Relaxed structures: KInTe2

Films of KInTe2 with (100) faces were cut to different thicknesses. Each has the bulk's composition, and bare surfaces. Indices refer to the conventional cell of the ordered crystal (I4/mcm). The in-plane lattice was held at the bulk's, and all atoms relaxed.

KInTe2 (I4/mcm), relaxed in HSE06:
{"group": "I4/mcm", "cell": {"a": 8.756, "c": 7.386}, "sites": [["In", "4b", 0, 0.5, 0.25], ["K", "4a", 0, 0, 0.25], ["Te", "8h", 0.1725, 0.3275, 0.5]]}

KInTe2 (I4/mcm), relaxed in r2SCAN+SOC:
{"group": "I4/mcm", "cell": {"a": 8.728, "c": 7.397}, "sites": [["In", "4b", 0, 0.5, 0.25], ["K", "4a", 0, 0, 0.25], ["Te", "8h", 0.174, 0.326, 0.5]]}

The (100) surface of KInTe2 (I4/mcm), 4.3 Å film, relaxed in HSE06:
8
Lattice="8.7549 0 0 0 7.3885 0 0 0 16.0555" pbc="T T F"
Te 1.607 0 6.62
Te 7.148 3.694 6.62
In 0 1.847 8.028
K 4.377 1.847 8.028
In 0 5.541 8.028
K 4.377 5.541 8.028
Te 7.148 0 9.435
Te 1.607 3.694 9.435

The (100) surface of KInTe2 (I4/mcm), 4.3 Å film, relaxed in PBEsol:
8
Lattice="8.5521 0 0 0 7.2728 0 0 0 16.0555" pbc="T T F"
Te 1.589 0 6.581
Te 6.963 3.636 6.581
In 0 1.818 8.028
K 4.276 1.818 8.028
In 0 5.455 8.028
K 4.276 5.455 8.028
Te 6.963 0 9.475
Te 1.589 3.636 9.475

The (100) surface of KInTe2 (I4/mcm), 4.3 Å film, relaxed in r2SCAN:
8
Lattice="8.734 0 0 0 7.3847 0 0 0 16.0555" pbc="T T F"
Te 1.614 0 6.611
Te 7.12 3.692 6.611
In 0 1.846 8.028
K 4.367 1.846 8.028
In 0 5.539 8.028
K 4.367 5.539 8.028
Te 7.12 0 9.444
Te 1.614 3.692 9.444

The (100) surface of KInTe2 (I4/mcm), 4.3 Å film, relaxed in r2SCAN+SOC:
8
Lattice="8.7286 0 0 0 7.3976 0 0 0 16.0555" pbc="T T F"
Te 1.614 0 6.612
Te 7.114 3.699 6.612
In 0 1.849 8.028
K 4.364 1.849 8.028
In 0 5.548 8.028
K 4.364 5.548 8.028
Te 7.114 0 9.443
Te 1.614 3.699 9.443

The (100) surface of KInTe2 (I4/mcm), 8.6 Å film, relaxed in HSE06:
16
Lattice="8.7549 0 0 0 7.3885 0 0 0 20.3313" pbc="T T F"
Te 1.61 0 6.393
Te 7.145 3.694 6.393
In 0 1.847 7.76
In 0 5.541 7.76
K 4.377 1.847 8.243
K 4.377 5.541 8.243
Te 7.251 0 9.311
Te 1.504 3.694 9.311
Te 2.873 0 11.02
Te 5.882 3.694 11.02
K 0 1.847 12.088
K 0 5.541 12.088
In 4.377 1.847 12.571
In 4.377 5.541 12.571
Te 5.988 0 13.939
Te 2.767 3.694 13.939

The (100) surface of KInTe2 (I4/mcm), 8.6 Å film, relaxed in PBEsol:
16
Lattice="8.5521 0 0 0 7.2728 0 0 0 20.3313" pbc="T T F"
Te 1.573 0 6.457
Te 6.979 3.636 6.457
In 0 1.818 7.894
In 0 5.455 7.894
K 4.276 1.818 8.192
K 4.276 5.455 8.192
Te 7.024 0 9.447
Te 1.528 3.636 9.447
Te 2.748 0 10.884
Te 5.804 3.636 10.884
K 0 1.818 12.139
K 0 5.455 12.139
In 4.276 1.818 12.437
In 4.276 5.455 12.437
Te 5.849 0 13.875
Te 2.703 3.636 13.875

The (100) surface of KInTe2 (I4/mcm), 8.6 Å film, relaxed in r2SCAN:
16
Lattice="8.734 0 0 0 7.3847 0 0 0 20.3313" pbc="T T F"
Te 1.611 0 6.403
Te 7.123 3.692 6.403
In 0 1.846 7.788
In 0 5.539 7.788
K 4.367 1.846 8.231
K 4.367 5.539 8.231
Te 7.217 0 9.343
Te 1.517 3.692 9.343
Te 2.85 0 10.989
Te 5.884 3.692 10.989
K 0 1.846 12.1
K 0 5.539 12.1
In 4.367 1.846 12.543
In 4.367 5.539 12.543
Te 5.978 0 13.928
Te 2.756 3.692 13.928

The (100) surface of KInTe2 (I4/mcm), 8.6 Å film, relaxed in r2SCAN+SOC:
16
Lattice="8.7286 0 0 0 7.3976 0 0 0 20.3313" pbc="T T F"
Te 1.613 0 6.404
Te 7.116 3.699 6.404
In 0 1.849 7.787
In 0 5.548 7.787
K 4.364 1.849 8.233
K 4.364 5.548 8.233
Te 7.212 0 9.342
Te 1.517 3.699 9.342
Te 2.848 0 10.989
Te 5.881 3.699 10.989
K 0 1.849 12.099
K 0 5.548 12.099
In 4.364 1.849 12.544
In 4.364 5.548 12.544
Te 5.977 0 13.928
Te 2.752 3.699 13.928

The (100) surface of KInTe2 (I4/mcm), 12.8 Å film, relaxed in HSE06:
24
Lattice="8.7549 0 0 0 7.3885 0 0 0 24.607" pbc="T T F"
Te 1.572 0 6.371
Te 7.183 3.694 6.371
In 0 1.847 7.791
In 0 5.541 7.791
K 4.377 1.847 8.078
K 4.377 5.541 8.078
Te 7.243 0 9.333
Te 1.512 3.694 9.333
Te 2.846 0 10.818
Te 5.909 3.694 10.818
K 0 1.847 12.304
In 4.377 1.847 12.304
K 0 5.541 12.304
In 4.377 5.541 12.304
Te 5.909 0 13.789
Te 2.846 3.694 13.789
Te 1.512 0 15.275
Te 7.243 3.694 15.275
K 4.377 1.847 16.529
K 4.377 5.541 16.529
In 0 1.847 16.816
In 0 5.541 16.816
Te 7.183 0 18.236
Te 1.572 3.694 18.236

The (100) surface of KInTe2 (I4/mcm), 12.8 Å film, relaxed in PBEsol:
24
Lattice="8.5521 0 0 0 7.2728 0 0 0 24.607" pbc="T T F"
Te 1.544 0 6.473
Te 7.008 3.636 6.473
In 0 1.818 7.946
In 0 5.455 7.946
K 4.276 1.818 8.127
K 4.276 5.455 8.127
Te 7.018 0 9.493
Te 1.534 3.636 9.493
Te 2.735 0 10.791
Te 5.817 3.636 10.791
K 0 1.818 12.304
In 4.276 1.818 12.304
K 0 5.455 12.304
In 4.276 5.455 12.304
Te 5.817 0 13.816
Te 2.735 3.636 13.816
Te 1.534 0 15.115
Te 7.018 3.636 15.115
K 4.276 1.818 16.48
K 4.276 5.455 16.48
In 0 1.818 16.661
In 0 5.455 16.661
Te 7.008 0 18.134
Te 1.544 3.636 18.134

The (100) surface of KInTe2 (I4/mcm), 12.8 Å film, relaxed in r2SCAN:
24
Lattice="8.734 0 0 0 7.3847 0 0 0 24.607" pbc="T T F"
Te 1.575 0 6.379
Te 7.159 3.692 6.379
In 0 1.846 7.813
In 0 5.539 7.813
K 4.367 1.846 8.085
K 4.367 5.539 8.085
Te 7.212 0 9.362
Te 1.522 3.692 9.362
Te 2.826 0 10.809
Te 5.908 3.692 10.809
K 0 1.846 12.304
In 4.367 1.846 12.304
K 0 5.539 12.304
In 4.367 5.539 12.304
Te 5.908 0 13.798
Te 2.826 3.692 13.798
Te 1.522 0 15.245
Te 7.212 3.692 15.245
K 4.367 1.846 16.522
K 4.367 5.539 16.522
In 0 1.846 16.794
In 0 5.539 16.794
Te 7.159 0 18.228
Te 1.575 3.692 18.228

The (100) surface of KInTe2 (I4/mcm), 12.8 Å film, relaxed in r2SCAN+SOC:
24
Lattice="8.7286 0 0 0 7.3976 0 0 0 24.607" pbc="T T F"
Te 1.576 0 6.38
Te 7.153 3.699 6.38
In 0 1.849 7.814
In 0 5.548 7.814
K 4.364 1.849 8.087
K 4.364 5.548 8.087
Te 7.207 0 9.362
Te 1.522 3.699 9.362
Te 2.823 0 10.81
Te 5.905 3.699 10.81
K 0 1.849 12.304
In 4.364 1.849 12.304
K 0 5.548 12.304
In 4.364 5.548 12.304
Te 5.905 0 13.797
Te 2.823 3.699 13.797
Te 1.522 0 15.245
Te 7.207 3.699 15.245
K 4.364 1.849 16.52
K 4.364 5.548 16.52
In 0 1.849 16.793
In 0 5.548 16.793
Te 7.153 0 18.227
Te 1.576 3.699 18.227

The (100) surface of KInTe2 (I4/mcm), 17.1 Å film, relaxed in HSE06:
32
Lattice="8.7549 0 0 0 7.3885 0 0 0 28.8828" pbc="T T F"
Te 1.577 0 6.318
Te 7.178 3.694 6.318
In 0 1.847 7.73
In 0 5.541 7.73
K 4.377 1.847 8.044
K 4.377 5.541 8.044
Te 7.243 0 9.272
Te 1.512 3.694 9.272
Te 2.868 0 10.786
Te 5.886 3.694 10.786
K 0 1.847 12.186
K 0 5.541 12.186
In 4.377 1.847 12.301
In 4.377 5.541 12.301
Te 5.904 0 13.788
Te 2.851 3.694 13.788
Te 1.527 0 15.095
Te 7.228 3.694 15.095
In 0 1.847 16.582
In 0 5.541 16.582
K 4.377 1.847 16.696
K 4.377 5.541 16.696
Te 7.246 0 18.096
Te 1.509 3.694 18.096
Te 2.865 0 19.611
Te 5.89 3.694 19.611
K 0 1.847 20.839
K 0 5.541 20.839
In 4.377 1.847 21.153
In 4.377 5.541 21.153
Te 5.955 0 22.564
Te 2.8 3.694 22.564

The (100) surface of KInTe2 (I4/mcm), 17.1 Å film, relaxed in PBEsol:
32
Lattice="8.5521 0 0 0 7.2728 0 0 0 28.8828" pbc="T T F"
Te 1.548 0 6.472
Te 7.004 3.636 6.472
In 0 1.818 7.941
In 0 5.455 7.941
K 4.276 1.818 8.133
K 4.276 5.455 8.133
Te 7.016 0 9.486
Te 1.536 3.636 9.486
Te 2.752 0 10.803
Te 5.8 3.636 10.803
K 0 1.818 12.261
In 4.276 1.818 12.337
K 0 5.455 12.261
In 4.276 5.455 12.337
Te 5.818 0 13.848
Te 2.734 3.636 13.848
Te 1.542 0 15.035
Te 7.01 3.636 15.035
In 0 1.818 16.546
In 0 5.455 16.546
K 4.276 1.818 16.622
K 4.276 5.455 16.622
Te 7.028 0 18.079
Te 1.524 3.636 18.079
Te 2.74 0 19.397
Te 5.812 3.636 19.397
K 0 1.818 20.749
K 0 5.455 20.749
In 4.276 1.818 20.942
In 4.276 5.455 20.942
Te 5.824 0 22.41
Te 2.728 3.636 22.41

The (100) surface of KInTe2 (I4/mcm), 17.1 Å film, relaxed in r2SCAN:
32
Lattice="8.734 0 0 0 7.3847 0 0 0 28.8828" pbc="T T F"
Te 1.579 0 6.333
Te 7.155 3.692 6.333
In 0 1.846 7.761
In 0 5.539 7.761
K 4.367 1.846 8.051
K 4.367 5.539 8.051
Te 7.211 0 9.309
Te 1.523 3.692 9.309
Te 2.846 0 10.777
Te 5.888 3.692 10.777
K 0 1.846 12.201
K 0 5.539 12.201
In 4.367 1.846 12.298
In 4.367 5.539 12.298
Te 5.901 0 13.796
Te 2.833 3.692 13.796
Te 1.534 0 15.087
Te 7.2 3.692 15.087
In 0 1.846 16.585
In 0 5.539 16.585
K 4.367 1.846 16.682
K 4.367 5.539 16.682
Te 7.213 0 18.106
Te 1.521 3.692 18.106
Te 2.844 0 19.574
Te 5.89 3.692 19.574
K 0 1.846 20.831
K 0 5.539 20.831
In 4.367 1.846 21.121
In 4.367 5.539 21.121
Te 5.946 0 22.55
Te 2.788 3.692 22.55

The (100) surface of KInTe2 (I4/mcm), 17.1 Å film, relaxed in r2SCAN+SOC:
32
Lattice="8.7286 0 0 0 7.3976 0 0 0 28.8828" pbc="T T F"
Te 1.58 0 6.334
Te 7.149 3.699 6.334
In 0 1.849 7.762
In 0 5.548 7.762
K 4.364 1.849 8.053
K 4.364 5.548 8.053
Te 7.206 0 9.309
Te 1.523 3.699 9.309
Te 2.844 0 10.779
Te 5.884 3.699 10.779
K 0 1.849 12.201
K 0 5.548 12.201
In 4.364 1.849 12.3
In 4.364 5.548 12.3
Te 5.899 0 13.797
Te 2.83 3.699 13.797
Te 1.534 0 15.086
Te 7.194 3.699 15.086
In 0 1.849 16.583
In 0 5.548 16.583
K 4.364 1.849 16.682
K 4.364 5.548 16.682
Te 7.209 0 18.104
Te 1.52 3.699 18.104
Te 2.842 0 19.573
Te 5.887 3.699 19.573
K 0 1.849 20.829
K 0 5.548 20.829
In 4.364 1.849 21.121
In 4.364 5.548 21.121
Te 5.944 0 22.549
Te 2.785 3.699 22.549
